Ga4PAs2Sb (I-4)

The starting structure is that of GaSb (F-43m), with 1/2 of the Sb replaced by As and 1/4 of the Sb replaced by P in one ordered arrangement.

Our DFT code relaxed the cell in r2SCAN, with our DFT code's soft PAW datasets, plane waves to 500 eV, Gaussian smearing of 0.02 eV. That geometry also served for the hybrid HSE06 (our DFT code).

Computing times, on virtual CPUs of a shared AMD EPYC server
Method | k-points | One run
r2SCAN (our DFT code) | 6×6×6 | 71 s on 1 CPU
r2SCAN+rVV10 (our DFT code) | 6×6×6 | 48 s on 1 CPU
TASK (VASP) | 6×6×6 | not given
HSE06 (our DFT code) | 3×3×3 | 54 s on 1 CPU
r2SCANh (VASP) | 3×3×3 | not given
One run is the wall time to compute the 8-atom cell from scratch, at fixed geometry with those k-points, plus any analysis of its bands, orbitals and charges, which differs between methods.

Spin-orbit coupling is left out of the properties listed below, though the crystal holds Sb. The formation energy's elemental references include orthorhombic P. For the thermal conductivity, force constants were fitted to randomly displaced supercells, with k-meshes of their own, for the phonons' Boltzmann equation with three-phonon, four-phonon and isotope scattering. The crystal is perfect, ordered and at its 0 K volume, and conduction and scattering by electrons are left out. With r2SCAN or PBEsol, half of about 90 measured crystals came within a fifth and nine in ten within a factor of 2, not counting the softest and most anharmonic, for which no value is given. A random alloy can conduct several times less than an ordered one, and tens of times less if its masses differ widely. A learned potential lacks long-range dipole forces, and is typically 10 to 25% from DFT.

Band gap (eV): r2SCAN gives 0.85, HSE06 gives 1.22
Formation energy (eV/atom): r2SCAN gives −0.388
Volume per atom (Å³): r2SCAN gives 23.49
Mean lattice thermal conductivity at 300 K (W/(m K)): r2SCAN gives 25.2

In r2SCAN the gap is direct; the conduction edge is mainly Ga s and As s. Local-orbital PBEsol in the program CP2K disagrees on the band gap, giving 0.21 eV. OptB88-vdW in the program VASP disagrees on the band gap, giving 0.31 eV.

At 0 K, r2SCAN finds no imaginary vibration at the zone centre.

The crystal is tetragonal (I-4). Its primitive cell in POSCAR format:
Ga4PAs2Sb
1.0
-2.8648 2.8648 5.7238
2.8648 -2.8648 5.7238
2.8648 2.8648 -5.7238
P Ga As Sb
1 4 2 1
Direct
0.75 0.25 0.5
0.1238 0.6003 0.9869
0.6134 0.1369 0.0131
0.8631 0.8762 0.4765
0.3997 0.3866 0.5235
0.5 0.5 0
0.25 0.75 0.5
0 0 0